Relaxed structures: TaMo3S7Se

In TaMo3S7Se, every Ta atom was replaced by V or Nb. Each began in the structure of TaMo3S7Se, and the atoms and the lattice relaxed within its symmetry.

TaMo3S7Se (Cm), relaxed in rVV10:
{"group": "Cm", "cell": {"a": 25.452, "b": 3.276, "c": 5.676, "beta": 102.87}, "sites": [["Mo", "2a", 0.1228, 0, 0.4592], ["Mo", "2a", 0.1228, 0.5, 0.9531], ["Mo", "2a", 0.3759, 0, 0.0417], ["S", "2a", 0.0599, 0, 0.7272], ["S", "2a", 0.0612, 0.5, 0.2274], ["S", "2a", 0.1855, 0, 0.852], ["S", "2a", 0.3121, 0, 0.6488], ["S", "2a", 0.3129, 0.5, 0.1425], ["S", "2a", 0.4389, 0.5, 0.2684], ["S", "2a", 0.4397, 0, 0.7759], ["Se", "2a", 0.1924, 0.5, 0.3589], ["Ta", "2a", 0.376, 0.5, 0.5448]]}

VMo3S7Se (Cm), relaxed in r2SCAN+D3(BJ):
{"group": "Cm", "cell": {"a": 25.061, "b": 3.186, "c": 5.527, "beta": 102.63}, "sites": [["Mo", "2a", 0.1228, 0, 0.7846], ["Mo", "2a", 0.1229, 0.5, 0.2899], ["Mo", "2a", 0.376, 0, 0.713], ["S", "2a", 0.0595, 0, 0.3904], ["S", "2a", 0.0605, 0.5, 0.8928], ["S", "2a", 0.186, 0, 0.5169], ["S", "2a", 0.3144, 0.5, 0.4778], ["S", "2a", 0.3153, 0, 0.9914], ["S", "2a", 0.4365, 0, 0.112], ["S", "2a", 0.4375, 0.5, 0.5995], ["Se", "2a", 0.1926, 0.5, 0.0229], ["V", "2a", 0.376, 0.5, 0.2088]]}

VMo3S7Se (Cm), relaxed in rVV10:
{"group": "Cm", "cell": {"a": 25.276, "b": 3.234, "c": 5.608, "beta": 102.68}, "sites": [["Mo", "2a", 0.1227, 0, 0.7842], ["Mo", "2a", 0.1228, 0.5, 0.2898], ["Mo", "2a", 0.376, 0, 0.7126], ["S", "2a", 0.059, 0, 0.3899], ["S", "2a", 0.0601, 0.5, 0.8925], ["S", "2a", 0.1863, 0, 0.5169], ["S", "2a", 0.3139, 0.5, 0.4778], ["S", "2a", 0.315, 0, 0.9912], ["S", "2a", 0.4369, 0, 0.1121], ["S", "2a", 0.4379, 0.5, 0.6002], ["Se", "2a", 0.1933, 0.5, 0.0233], ["V", "2a", 0.376, 0.5, 0.2096]]}

NbMo3S7Se (Cm), relaxed in rVV10:
{"group": "Cm", "cell": {"a": 25.405, "b": 3.278, "c": 5.678, "beta": 102.9}, "sites": [["Mo", "2a", 0.1228, 0, 0.459], ["Mo", "2a", 0.1228, 0.5, 0.9529], ["Mo", "2a", 0.3759, 0, 0.0406], ["Nb", "2a", 0.3759, 0.5, 0.5462], ["S", "2a", 0.0598, 0, 0.7268], ["S", "2a", 0.0611, 0.5, 0.2271], ["S", "2a", 0.1856, 0, 0.8519], ["S", "2a", 0.3118, 0, 0.6498], ["S", "2a", 0.3129, 0.5, 0.1416], ["S", "2a", 0.4389, 0.5, 0.2676], ["S", "2a", 0.44, 0, 0.7776], ["Se", "2a", 0.1925, 0.5, 0.3589]]}

VMo3S7Se (Cm), held on the lattice of TaMo3S7Se, relaxed in r2SCAN+D3(BJ):
{"group": "Cm", "cell": {"a": 25.253, "b": 3.229, "c": 5.597, "beta": 102.8}, "sites": [["Mo", "2a", 0.1228, 0, 0.4609], ["Mo", "2a", 0.1229, 0.5, 0.9552], ["Mo", "2a", 0.376, 0, 0.0393], ["S", "2a", 0.0604, 0, 0.7295], ["S", "2a", 0.0616, 0.5, 0.2295], ["S", "2a", 0.1851, 0, 0.8534], ["S", "2a", 0.3153, 0.5, 0.1526], ["S", "2a", 0.3162, 0, 0.6413], ["S", "2a", 0.4356, 0, 0.7604], ["S", "2a", 0.4365, 0.5, 0.2741], ["Se", "2a", 0.1916, 0.5, 0.3603], ["V", "2a", 0.3759, 0.5, 0.5436]]}

VMo3S7Se (Cm), held on the lattice of TaMo3S7Se, relaxed in rVV10:
{"group": "Cm", "cell": {"a": 25.454, "b": 3.276, "c": 5.675, "beta": 102.87}, "sites": [["Mo", "2a", 0.124, 0.5, 0.9599], ["Mo", "2a", 0.3772, 0, 0.0454], ["Mo", "2a", 0.3773, 0.5, 0.5394], ["S", "2a", 0.063, 0, 0.7252], ["S", "2a", 0.0639, 0.5, 0.2386], ["S", "2a", 0.1842, 0.5, 0.3586], ["S", "2a", 0.1852, 0, 0.8477], ["S", "2a", 0.3145, 0.5, 0.1467], ["S", "2a", 0.4389, 0, 0.7714], ["S", "2a", 0.4402, 0.5, 0.2713], ["Se", "2a", 0.3076, 0, 0.6393], ["V", "2a", 0.124, 0, 0.4565]]}
